Relaxed structures: YCu6Ga6

One point defect at a time was put into YCu6Ga6: Cu vacancy (site 2 of 2); Ga vacancy (site 2 of 3). The perfect cell has 26 atoms. Its lattice was held, and the atoms relaxed.

YCu6Ga6 (C2/m), relaxed in r2SCAN:
{"group": "C2/m", "cell": {"a": 9.861, "b": 8.607, "c": 5.135, "beta": 121.38}, "sites": [["Cu", "4e", 0.25, 0.25, 0], ["Cu", "4f", 0.25, 0.25, 0.5], ["Cu", "4i", 0.2336, 0, 0.7329], ["Ga", "4g", 0, 0.3483, 0], ["Ga", "4h", 0, 0.1957, 0.5], ["Ga", "4i", 0.1526, 0.5, 0.6529], ["Y", "2a", 0, 0, 0]]}

YCu6Ga6 (C2/m), relaxed in PBEsol:
{"group": "C2/m", "cell": {"a": 9.813, "b": 8.577, "c": 5.102, "beta": 121.32}, "sites": [["Cu", "4e", 0.25, 0.25, 0], ["Cu", "4f", 0.25, 0.25, 0.5], ["Cu", "4i", 0.2339, 0, 0.7345], ["Ga", "4g", 0, 0.3474, 0], ["Ga", "4h", 0, 0.1929, 0.5], ["Ga", "4i", 0.1532, 0.5, 0.6529], ["Y", "2a", 0, 0, 0]]}

A neutral Cu vacancy (site 2 of 2) in YCu6Ga6 (C2/m), 26-atom cell, relaxed in r2SCAN:
25
Lattice="-2.5676 4.2091 -4.3037 2.5676 -4.2091 -4.3037 -7.7027 -4.2091 4.3037" pbc="T T T"
Cu -3.853 -2.11 -6.434
Y -2.595 -4.192 -4.263
Cu -5.18 -2.251 -4.266
Cu 0.004 -2.237 -4.312
Ga -2.565 -1.284 -4.3
Ga -2.571 1.284 -4.308
Ga -5.194 -0.043 -2.962
Ga 0.012 -4.209 -2.62
Ga -5.198 -4.142 -2.562
Cu -8.962 -2.12 -2.167
Cu -1.284 -2.105 -2.152
Cu -3.851 2.105 -2.152
Cu -3.875 -2.089 -2.137
Ga -7.64 -0.067 -1.742
Ga -2.579 0 -1.684
Ga -7.644 -4.166 -1.341
Ga -2.579 -4.217 -1.275
Ga -5.103 -5.517 0.025
Ga -5.167 -2.902 -0.025
Cu -7.658 -1.958 -0.038
Cu -2.572 -1.972 0.008
Ga -7.691 -4.201 1.275
Cu -8.985 -2.099 2.13
Cu -6.419 -2.105 2.152
Y -7.675 -4.226 4.263

A neutral Cu vacancy (site 2 of 2) in YCu6Ga6 (C2/m), 26-atom cell, relaxed in PBEsol:
25
Lattice="-2.5508 4.1914 -4.2886 2.5508 -4.1914 -4.2886 -7.6523 -4.1914 4.2886" pbc="T T T"
Cu -3.829 -2.102 -6.413
Cu -5.147 -2.244 -4.254
Cu 0.006 -2.224 -4.296
Ga -2.548 -1.284 -4.285
Ga -2.554 1.284 -4.292
Y -2.576 -4.172 -4.245
Ga -5.16 -0.05 -2.941
Ga 0.012 -4.192 -2.635
Ga -5.165 -4.126 -2.577
Cu -8.904 -2.11 -2.157
Cu -3.85 -2.082 -2.132
Cu -1.275 -2.096 -2.144
Cu -3.826 2.096 -2.144
Ga -7.588 -0.066 -1.711
Ga -2.562 0 -1.654
Ga -2.56 -4.199 -1.277
Ga -7.594 -4.141 -1.347
Ga -5.066 -5.502 0.034
Ga -5.137 -2.881 -0.034
Cu -2.556 -1.968 0.008
Cu -7.607 -1.948 -0.034
Ga -7.643 -4.184 1.277
Cu -8.925 -2.089 2.125
Cu -6.377 -2.096 2.144
Y -7.627 -4.211 4.245

A neutral Ga vacancy (site 2 of 3) in YCu6Ga6 (C2/m), 26-atom cell, relaxed in r2SCAN:
25
Lattice="-2.5676 4.2091 -4.3037 2.5676 -4.2091 -4.3037 -7.7027 -4.2091 4.3037" pbc="T T T"
Y 0 0 -8.55
Y -2.568 -4.209 -4.281
Cu 0 -2.282 -4.302
Cu -5.123 -2.232 -4.299
Ga -2.458 -1.281 -4.336
Ga -2.466 1.277 -4.312
Ga 0 0 -3.152
Ga -5.135 0 -3.012
Ga -5.181 -4.193 -2.543
Ga 0.046 -4.225 -2.543
Cu -6.438 -2.071 -2.177
Cu -3.836 -2.09 -2.168
Cu -3.832 2.071 -2.177
Cu -1.273 2.07 -2.151
Cu -3.868 -6.327 -2.135
Cu -1.267 -2.091 -2.135
Ga -7.705 0.007 -1.649
Ga -2.566 -0.007 -1.649
Ga -2.568 -4.209 -1.314
Ga -5.237 -5.486 -0.009
Ga -5.244 -2.928 -0.033
Cu -2.579 -1.977 0.005
Cu -7.702 -1.927 0.001
Cu -3.867 -2.119 2.135
Cu -6.43 -6.279 2.152

A neutral Ga vacancy (site 2 of 3) in YCu6Ga6 (C2/m), 26-atom cell, relaxed in PBEsol:
25
Lattice="-2.5508 4.1914 -4.2886 2.5508 -4.1914 -4.2886 -7.6523 -4.1914 4.2886" pbc="T T T"
Y 0 0 -8.527
Y -2.551 -4.191 -4.265
Cu 0 -2.27 -4.287
Cu -5.092 -2.223 -4.282
Ga -2.461 -1.281 -4.319
Ga -2.468 1.279 -4.299
Ga 0 0 -3.149
Ga -5.102 0 -2.989
Ga -5.153 -4.179 -2.559
Ga 0.052 -4.204 -2.559
Cu -6.398 -2.07 -2.164
Cu -3.813 -2.084 -2.157
Cu -3.805 2.07 -2.164
Cu -1.259 -2.081 -2.131
Cu -1.269 2.065 -2.144
Ga -7.654 0.007 -1.625
Ga -2.549 -0.007 -1.625
Ga -2.551 -4.191 -1.314
Ga -5.185 -5.47 -0.01
Ga -5.192 -2.911 -0.03
Cu -2.56 -1.968 0.006
Cu -7.653 -1.921 0.002
Cu -6.383 -6.257 2.145
Cu -3.839 -2.107 2.131
Cu -6.393 -2.11 2.158
